WNbPt2 (Cmmm)

This crystal was derived from WMoPt2 (Cmmm) by replacing Mo by Nb.

How was it computed?
r2SCAN: meta-GGA DFT (VASP), gave the structure
HSE06: hybrid DFT (VASP), at the r2SCAN geometry
PBEsol: plane-wave DFT (VASP), relaxed for itself
SevenNet-l3i5: machine-learned potential, relaxed for itself

Computing times, on virtual CPUs of a shared Intel Xeon server
Method | k-points | One run
r2SCAN (VASP) | 8×8×13 | not given
r2SCAN (GPAW) | 8×8×13 | 7.3 min on 2 CPUs
PBEsol (VASP) | 8×8×13 | not given
rSCAN (VASP) | 8×8×13 | not given
HSE06 (VASP) | 8×8×12 | not given
SevenNet-l3i5 | n/a | under 1 s on 1 CPU
One run is the wall time to compute the 4-atom cell from scratch, at fixed geometry with those k-points, plus any analysis of its bands, orbitals and charges, which differs between methods. HSE06 (VASP) takes its exact exchange from every second k-point along each axis.

HSE06 tends to make a metal's bands too wide and its moments too large, so a GGA is often nearer to measurement. The density of states is a broadened average over interpolated bands, and can be 20% or more from the value at the Fermi level itself.

What does the calculation predict?
Formation energy (eV/atom): r2SCAN gives −0.444, PBEsol gives −0.448, SevenNet-l3i5 gives −0.418
Volume per atom (Å³): r2SCAN gives 15.72, PBEsol gives 15.43, SevenNet-l3i5 gives 15.94
Bulk modulus (GPa): r2SCAN gives 284, PBEsol gives 292, SevenNet-l3i5 gives 267
Density of states at E_F (states/eV per atom): r2SCAN gives 0.72, HSE06 gives 0.54, PBEsol gives 0.75
Shear modulus (GPa): r2SCAN gives 137, PBEsol gives 144, SevenNet-l3i5 gives 62
Debye temperature from elasticity (K): r2SCAN gives 370, PBEsol gives 378, SevenNet-l3i5 gives 253
Highest phonon at Γ (cm⁻¹): PBEsol gives 210, SevenNet-l3i5 gives 196

It has no band gap in r2SCAN, and the states at the Fermi level are mainly Pt d, W d and Nb d. It has none in HSE06 either.

What is known of its stability?
At 0 K, PBEsol finds no imaginary vibration at the zone centre.

Where are the atoms?
data_WNbPt2
_symmetry_space_group_name_H-M 'Cmmm'
_symmetry_Int_Tables_number 65
_cell_length_a 5.532
_cell_length_b 8.239
_cell_length_c 2.76
_cell_angle_alpha 90
_cell_angle_beta 90
_cell_angle_gamma 90
loop_
_atom_site_label
_atom_site_fract_x
_atom_site_fract_y
_atom_site_fract_z
Nb1 0 0.5 0
W1 0 0 0
Pt1 0.25 0.25 0.5